Cubic Ba2RuFeSe6 from first principles

This crystal was modelled from Ba2RuFeO6 (Fm-3m) by replacing O by Se.

We optimised the atoms and lattice with plane-wave PBEsol in VASP, keeping the symmetry. We then ran the hybrid HSE06 (VASP) and TASK (VASP) on the result. For comparison we relaxed it with r2SCAN (GPAW).

Computing times, on virtual CPUs of a shared AMD EPYC server
Method | k-points | One run
PBEsol (VASP) | 6×6×6 | not given
TASK (VASP) | 6×6×6 | not given
r2SCAN (GPAW) | 6×6×6 | 7.6 min on 8 CPUs
HSE06 (VASP) | 6×6×6 | not given
One run is the wall time to compute the 10-atom cell from scratch, at fixed geometry with those k-points, plus any analysis of its bands, orbitals and charges, which differs between methods. HSE06 (VASP) takes its exact exchange from every second k-point along each axis.

A machine-learned potential finds that this structure, once disturbed, distorts and gains at least 132 meV per atom. HSE06 tends to make a metal's bands too wide and its moments too large, so a GGA is often nearer to measurement. TASK is a meta-GGA for band gaps, whose exchange depends strongly on the kinetic energy density, with LDA correlation. The density of states is a broadened average over interpolated bands, and can be 20% or more from the value at the Fermi level itself. The spins were started parallel, and another order may lie lower.

The crystal is cubic (Fm-3m). Its primitive cell in POSCAR format:
Ba2RuFeSe6
1.0
5.6758 -4.0134 0
5.6758 2.0067 -3.4757
5.6758 2.0067 3.4757
Se Fe Ru Ba
6 1 1 2
Direct
0.7519 0.2481 0.2481
0.2481 0.7519 0.7519
0.2481 0.7519 0.2481
0.7519 0.2481 0.7519
0.2481 0.2481 0.7519
0.7519 0.7519 0.2481
0 0 0
0.5 0.5 0.5
0.25 0.25 0.25
0.75 0.75 0.75

Property | PBEsol | HSE06 | TASK | r2SCAN
Formation energy (eV/atom) | −0.754 | n/a | n/a | n/a
Spin moment per atom (μB) | 0.57 | 0.80 | 0.76 | 0.76
Volume per atom (Å³) | 23.75 | n/a | n/a | n/a
Density of states at E_F (states/eV per atom) | 1.10 | 0.26 | 0.51 | 0.65

It has no band gap in PBEsol, and the states at the Fermi level are mainly Se p, Ru d and Fe d. It has none in HSE06 either. PBEsol+DMFT in the program w2dynamics has no result, as it moved more charge than its fixed density allows.